Computed properties of Ni8Zr7Ti (I4/mmm)

Ni8Zr7Ti was derived from NiTi (I4/mmm) by replacing 87.5% of the Ti by Zr in an ordered pattern.

We optimised the atoms and lattice with plane-wave r2SCAN in VASP, keeping the symmetry. For comparison we relaxed it with PBEsol (Quantum ESPRESSO) and the machine-learned potential SevenNet-l3i5.

Computing times, on virtual CPUs of a shared Intel Xeon server
Method | k-points | One run
r2SCAN (VASP) | 7×7×7 | not given
PBEsol (Quantum ESPRESSO) | 7×7×7 | 15 min on 16 CPUs
SevenNet-l3i5 | n/a | under 1 s on 1 CPU
PBEsol+DMFT (w2dynamics) | 6×6×6 | not given
One run is the wall time to compute the 16-atom cell from scratch, at fixed geometry with those k-points, plus any analysis of its bands, orbitals and charges, which differs between methods. DMFT's k-points and times are for primitive cells, which can have fewer atoms, and one run covers its bands and all the iterations of its loop.

r2SCAN tends to overstate a metal's moments. The density of states is a broadened average over interpolated bands, and can be 20% or more from the value at the Fermi level itself. The spins were started parallel, and another order may lie lower.

The crystal is tetragonal (I4/mmm). Its primitive cell in extended XYZ format, in Å:
16
Lattice="-3.2003 3.2003 6.2789 3.2003 -3.2003 6.2789 3.2003 3.2003 -6.2789" pbc="T T T"
Ti 0 0 0
Zr 0 0 6.279
Zr 0 3.2 0
Zr 3.2 0 0
Zr 0 3.2 3.139
Zr 3.2 0 3.139
Zr 0 0 2.831
Zr 0 0 9.727
Ni 1.419 1.419 4.602
Ni 1.781 1.781 1.677
Ni -1.419 1.419 4.602
Ni 1.419 -1.419 7.956
Ni 1.781 1.781 -1.677
Ni 1.419 1.419 7.956
Ni 1.419 -1.419 4.602
Ni -1.419 1.419 7.956

Property | r2SCAN | PBEsol | SevenNet-l3i5
Formation energy (eV/atom) | −0.339 | −0.342 | −0.357
Spin moment per atom (μB) | 0.19 | 0.08 | n/a
Volume per atom (Å³) | 16.08 | 15.58 | 16.30
Density of states within 0.4 eV of E_F (states/eV per atom) | 0.91 | 1.05 | n/a

It has no band gap in r2SCAN, and the states at the Fermi level are mainly Ni d and Zr d. Dynamical mean-field theory (PBEsol+DMFT in w2dynamics; U = 8.5 eV and J = 0.93 eV on Ni d; U = 3.7 eV and J = 0.57 eV on Ti d) describes the paramagnet at 600 K. Such results depend on U and J. The paramagnet is a bad metal, in which d electrons of Ti scatter too strongly to form quasiparticles, so it has no mass enhancement. It has unscreened d moments of up to 1.2 μB.

At 0 K, SevenNet-l3i5 finds it unstable, with imaginary vibration at the zone centre (down to 64i cm⁻¹).